Relaxed structures: Zr3O

In Zr3O, one Zr atom in 18 was replaced by Zn, Pd or Re. All runs used one cell of 24 atoms, in which the atoms and the lattice relaxed.

Zr3O (P6322), relaxed in r2SCAN+SOC:
{"group": "P6_322", "cell": {"a": 5.651, "c": 5.195}, "sites": [["O", "2d", "1/3", "2/3", 0.75], ["Zr", "6g", 0, 0.3399, 0.5]]}

Zn substituting for Zr in Zr3O (P6322), 1 in 18, relaxed in r2SCAN:
24
Lattice="-2.8379 -4.8833 5.214 5.6727 -0.0285 5.1856 -2.8356 4.8225 5.158" pbc="T T T"
Zr -0.988 -1.68 5.208
Zr 1.98 -0.026 5.227
Zr -1.004 1.614 5.162
O 2.871 -1.705 6.477
O 0.007 3.189 6.465
O -2.717 -1.812 6.592
Zr -1.981 -0.037 7.705
Zr 0.988 -1.672 7.778
Zr 3.685 -0.065 7.838
Zr 0.955 1.602 7.794
Zr -1.876 3.177 7.753
Zr -1.836 -3.275 7.889
O 2.933 1.709 8.939
O 0.049 -3.248 9.146
O -2.817 1.585 9.058
Zr -3.712 -0.074 10.339
Zn 1.497 -0.05 10.346
Zr -0.962 1.583 10.321
Zr 1.919 -3.212 10.386
Zr -0.956 -1.697 10.431
Zr 1.908 3.085 10.354
Zr 0.997 -1.69 12.89
Zr -1.941 -0.055 12.974
Zr 0.99 1.55 12.956

Zn substituting for Zr in Zr3O (P6322), 1 in 18, relaxed in PBEsol:
24
Lattice="-2.797 -4.8337 5.178 5.5914 -0.0283 5.1498 -2.7955 4.7745 5.1229" pbc="T T T"
Zr -0.995 1.593 5.132
Zr -0.981 -1.653 5.162
Zr 1.939 -0.029 5.188
O 2.825 -1.681 6.434
O 0.005 3.155 6.42
O -2.681 -1.779 6.543
Zr 0.978 -1.655 7.738
Zr -1.939 -0.036 7.662
Zr 0.94 1.584 7.738
Zr -1.846 3.146 7.708
Zr -1.804 -3.248 7.826
Zr 3.641 -0.06 7.774
O 2.89 1.691 8.876
O -2.783 1.568 9
O 0.046 -3.229 9.084
Zr 1.885 -3.182 10.325
Zr -3.671 -0.069 10.277
Zn 1.506 -0.051 10.27
Zr -0.953 1.563 10.259
Zr 1.873 3.054 10.279
Zr -0.948 -1.682 10.352
Zr 0.984 -1.659 12.799
Zr -1.907 -0.056 12.885
Zr 0.98 1.533 12.854

Zn substituting for Zr in Zr3O (P6322), 1 in 18, relaxed in r2SCAN+SOC:
24
Lattice="-2.8385 -4.8829 5.2136 5.6723 -0.0276 5.185 -2.8353 4.8221 5.1581" pbc="T T T"
Zr -0.988 -1.68 5.209
Zr 1.977 -0.026 5.227
Zr -1.004 1.614 5.162
O 2.871 -1.704 6.476
O 0.007 3.19 6.464
O -2.718 -1.812 6.592
Zr -1.98 -0.037 7.704
Zr 0.987 -1.671 7.777
Zr 3.684 -0.064 7.838
Zr 0.954 1.603 7.793
Zr -1.876 3.177 7.753
Zr -1.837 -3.275 7.89
O 2.933 1.71 8.938
O 0.048 -3.248 9.146
O -2.816 1.585 9.057
Zr -3.713 -0.075 10.337
Zn 1.497 -0.049 10.345
Zr -0.962 1.583 10.321
Zr 1.918 -3.212 10.385
Zr -0.956 -1.696 10.431
Zr 1.907 3.086 10.353
Zr 0.996 -1.689 12.89
Zr -1.941 -0.053 12.973
Zr 0.99 1.552 12.956

Zn substituting for Zr in Zr3O (P6322), 1 in 18, relaxed in HSE06:
24
Lattice="-2.8335 -4.8709 5.2001 5.6583 -0.0263 5.1707 -2.8266 4.8063 5.1431" pbc="T T T"
Zr -1.005 1.612 5.144
Zr -0.99 -1.681 5.198
Zr 1.967 -0.024 5.215
O 0.005 3.181 6.445
O 2.864 -1.7 6.46
O -2.715 -1.815 6.572
Zr 0.983 -1.672 7.748
Zr -1.972 -0.044 7.686
Zr -1.873 3.163 7.73
Zr 3.677 -0.063 7.814
Zr 0.951 1.606 7.769
Zr -1.838 -3.265 7.874
O 2.92 1.707 8.914
O -2.803 1.577 9.032
O 0.045 -3.237 9.12
Zr -3.703 -0.08 10.303
Zn 1.515 -0.051 10.316
Zr -0.958 1.581 10.291
Zr 1.9 3.082 10.323
Zr 1.913 -3.212 10.351
Zr -0.952 -1.696 10.409
Zr 0.994 -1.692 12.857
Zr -1.938 -0.054 12.936
Zr 0.99 1.55 12.929

Pd substituting for Zr in Zr3O (P6322), 1 in 18, relaxed in r2SCAN:
24
Lattice="-2.8181 -4.9174 5.2034 5.6678 -0.0466 5.1769 -2.8332 4.8504 5.1325" pbc="T T T"
Zr -1.002 1.631 5.149
Zr -0.971 -1.697 5.184
Zr 1.991 -0.023 5.24
O 0.01 3.202 6.441
O 2.892 -1.728 6.465
O -2.665 -1.836 6.585
Zr -1.955 -0.039 7.678
Zr 0.994 1.604 7.739
Zr -1.847 3.186 7.725
Zr 1.023 -1.717 7.772
Zr 3.69 -0.085 7.84
Zr -1.794 -3.321 7.857
O 2.943 1.701 8.896
O -2.795 1.599 9.018
O 0.076 -3.293 9.131
Zr -3.692 -0.08 10.289
Pd 1.244 -0.082 10.322
Zr -0.977 1.585 10.314
Zr 1.924 3.103 10.317
Zr 1.947 -3.269 10.368
Zr -0.976 -1.71 10.36
Zr 1.052 -1.725 12.874
Zr -1.903 -0.085 12.94
Zr 1.015 1.546 12.918

Pd substituting for Zr in Zr3O (P6322), 1 in 18, relaxed in PBEsol:
24
Lattice="-2.779 -4.8639 5.1623 5.5909 -0.0454 5.1378 -2.7929 4.7973 5.0923" pbc="T T T"
Zr -0.967 -1.667 5.136
Zr -0.996 1.605 5.114
Zr 1.95 -0.025 5.196
O 2.85 -1.703 6.416
O 0.008 3.165 6.391
O -2.632 -1.807 6.534
Zr -1.914 -0.038 7.628
Zr 1.007 -1.695 7.719
Zr 0.97 1.586 7.686
Zr -1.824 3.153 7.672
Zr -1.766 -3.291 7.796
Zr 3.646 -0.08 7.769
O 2.901 1.685 8.824
O -2.763 1.577 8.951
O 0.077 -3.265 9.063
Zr -3.65 -0.078 10.22
Pd 1.298 -0.082 10.229
Zr -0.963 1.563 10.238
Zr 1.893 3.069 10.233
Zr 1.916 -3.233 10.295
Zr -0.959 -1.692 10.281
Zr 1.037 -1.695 12.76
Zr -1.867 -0.088 12.84
Zr 1.004 1.525 12.807

Pd substituting for Zr in Zr3O (P6322), 1 in 18, relaxed in r2SCAN+SOC:
24
Lattice="-2.8181 -4.9186 5.2032 5.6675 -0.0463 5.1769 -2.8322 4.8506 5.132" pbc="T T T"
Zr -1.001 1.63 5.15
Zr -0.971 -1.697 5.184
Zr 1.991 -0.023 5.241
O 0.011 3.203 6.441
O 2.891 -1.728 6.465
O -2.665 -1.838 6.585
Zr -1.954 -0.039 7.677
Zr 0.995 1.605 7.738
Zr -1.846 3.187 7.724
Zr 1.023 -1.717 7.772
Zr 3.69 -0.085 7.841
Zr -1.795 -3.322 7.857
O 2.943 1.701 8.896
O -2.794 1.6 9.017
O 0.076 -3.294 9.131
Zr -3.691 -0.081 10.288
Pd 1.244 -0.084 10.321
Zr -0.976 1.585 10.313
Zr 1.924 3.104 10.316
Zr 1.947 -3.271 10.368
Zr -0.976 -1.711 10.359
Zr 1.052 -1.725 12.875
Zr -1.902 -0.085 12.939
Zr 1.015 1.546 12.917

Pd substituting for Zr in Zr3O (P6322), 1 in 18, relaxed in HSE06:
24
Lattice="-2.8111 -4.9095 5.1952 5.6512 -0.0456 5.1683 -2.82 4.8337 5.1194" pbc="T T T"
Zr -0.993 1.628 5.137
Zr -0.969 -1.702 5.175
Zr 1.992 -0.024 5.233
O 0.013 3.195 6.427
O 2.884 -1.727 6.454
O -2.654 -1.842 6.575
Zr -1.948 -0.045 7.662
Zr 1 1.604 7.716
Zr -1.835 3.172 7.708
Zr -1.789 -3.313 7.846
Zr 1.027 -1.72 7.76
Zr 3.68 -0.085 7.825
O 2.937 1.693 8.877
O -2.778 1.593 8.999
O 0.075 -3.29 9.113
Zr 1.943 -3.272 10.349
Zr -0.976 -1.713 10.338
Zr -3.676 -0.089 10.26
Pd 1.218 -0.089 10.306
Zr -0.976 1.575 10.297
Zr 1.922 3.09 10.297
Zr 1.052 -1.728 12.86
Zr -1.899 -0.09 12.911
Zr 1.021 1.54 12.895

Re substituting for Zr in Zr3O (P6322), 1 in 18, relaxed in r2SCAN (doubtful):
24
Lattice="-2.8366 -4.7852 5.1536 5.6615 0.0173 5.1633 -2.8327 4.8128 5.1816" pbc="T T T"
Zr -0.975 -1.63 5.161
Zr 1.96 0.038 5.194
Zr -0.97 1.644 5.172
O -2.844 -1.583 6.423
O 2.838 -1.631 6.441
O -0.009 3.21 6.475
Zr 0.966 -1.567 7.733
Zr -2.01 0.074 7.656
Zr -1.879 -3.119 7.785
Zr 3.684 -0.025 7.809
Zr 0.944 1.613 7.794
Zr -1.886 3.234 7.771
O -2.838 1.64 9.044
O 0.001 -3.098 9.06
O 2.825 1.603 9.06
Zr 1.893 -3.082 10.274
Zr -3.737 0.011 10.304
Re 1.976 0.001 10.315
Zr -0.939 1.611 10.297
Zr -0.929 -1.523 10.385
Zr 1.895 3.121 10.383
Zr 0.939 -1.571 12.854
Zr -1.97 0.04 12.944
Zr 0.958 1.592 12.896

Re substituting for Zr in Zr3O (P6322), 1 in 18, relaxed in PBEsol:
24
Lattice="-2.7927 -4.7346 5.1197 5.5767 0.0215 5.1351 -2.7895 4.7719 5.1565" pbc="T T T"
Zr -0.967 -1.595 5.12
Zr 1.918 0.039 5.158
Zr -0.96 1.626 5.151
O 2.792 -1.6 6.403
O -2.801 -1.542 6.383
O -0.005 3.18 6.44
Zr -1.96 0.072 7.637
Zr -1.845 -3.084 7.723
Zr 0.966 -1.546 7.704
Zr 3.648 -0.008 7.745
Zr -1.852 3.208 7.734
Zr 0.928 1.599 7.754
O 0 -3.077 9.003
O -2.799 1.631 9.001
O 2.789 1.587 9.01
Zr 1.86 -3.048 10.226
Zr -0.914 -1.502 10.313
Zr -3.69 0.024 10.257
Re 1.928 0.021 10.26
Zr -0.925 1.605 10.252
Zr 1.86 3.107 10.317
Zr 0.926 -1.54 12.783
Zr 0.958 1.59 12.814
Zr -1.931 0.048 12.868

Re substituting for Zr in Zr3O (P6322), 1 in 18, relaxed in r2SCAN+SOC:
24
Lattice="-2.8365 -4.7871 5.1552 5.6606 0.0177 5.165 -2.8321 4.8147 5.1834" pbc="T T T"
Zr -0.975 -1.629 5.163
Zr 1.958 0.038 5.195
Zr -0.972 1.644 5.173
O -2.84 -1.585 6.427
O 2.838 -1.631 6.443
O -0.009 3.211 6.477
Zr 0.966 -1.568 7.734
Zr -2.009 0.073 7.661
Zr -1.878 -3.122 7.788
Zr 3.685 -0.023 7.808
Zr 0.944 1.614 7.795
Zr -1.884 3.235 7.774
O -2.837 1.641 9.048
O 0.001 -3.101 9.062
O 2.828 1.607 9.059
Zr 1.892 -3.082 10.278
Zr -3.737 0.012 10.309
Re 1.964 0.002 10.319
Zr -0.937 1.612 10.301
Zr -0.928 -1.525 10.388
Zr 1.894 3.122 10.386
Zr 0.94 -1.569 12.859
Zr -1.969 0.04 12.948
Zr 0.959 1.595 12.903

Re substituting for Zr in Zr3O (P6322), 1 in 18, relaxed in HSE06:
24
Lattice="-2.8429 -4.7689 5.1336 5.6567 0.0238 5.1399 -2.8267 4.7877 5.1602" pbc="T T T"
Zr -0.963 1.638 5.143
Zr -0.967 -1.633 5.151
Zr 1.961 0.043 5.176
O -2.856 -1.586 6.401
O 2.836 -1.627 6.416
O -0.014 3.2 6.448
Zr -2.025 0.079 7.607
Zr 0.954 -1.554 7.691
Zr -1.884 3.22 7.741
Zr -1.886 -3.102 7.763
Zr 3.672 -0.025 7.783
Zr 0.942 1.614 7.758
O -0.006 -3.075 9.021
O -2.831 1.63 9.007
O 2.813 1.594 9.02
Zr 1.888 -3.064 10.222
Zr -3.734 0.001 10.25
Re 2.004 -0.02 10.26
Zr -0.938 1.604 10.252
Zr 1.899 3.095 10.349
Zr -0.938 -1.522 10.35
Zr 0.93 -1.568 12.802
Zr -1.977 0.042 12.887
Zr 0.948 1.591 12.858
